Relaxed structures: FeSi

Hydrostatic pressure was applied to FeSi. The atoms and the lattice relaxed at each pressure.

FeSi (P213), relaxed in PBEsol (VASP):
{"group": "P2_13", "cell": {"a": 4.406}, "sites": [["Fe", "4a", 0.1373, 0.1373, 0.1373], ["Si", "4a", 0.1589, 0.3411, 0.6589]]}

FeSi (P213), at 1.5 GPa, relaxed in PBEsol (VASP):
{"group": "P2_13", "cell": {"a": 4.397}, "sites": [["Fe", "4a", 0.1375, 0.1375, 0.1375], ["Si", "4a", 0.1588, 0.3412, 0.6588]]}

FeSi (P213), at 3 GPa, relaxed in PBEsol (VASP):
{"group": "P2_13", "cell": {"a": 4.388}, "sites": [["Fe", "4a", 0.1378, 0.1378, 0.1378], ["Si", "4a", 0.1587, 0.3413, 0.6587]]}

FeSi (P213), at 4.5 GPa, relaxed in PBEsol (VASP):
{"group": "P2_13", "cell": {"a": 4.38}, "sites": [["Fe", "4a", 0.138, 0.138, 0.138], ["Si", "4a", 0.1586, 0.3414, 0.6586]]}

FeSi (P213), at 6 GPa, relaxed in PBEsol (VASP):
{"group": "P2_13", "cell": {"a": 4.372}, "sites": [["Fe", "4a", 0.1382, 0.1382, 0.1382], ["Si", "4a", 0.1585, 0.3415, 0.6585]]}
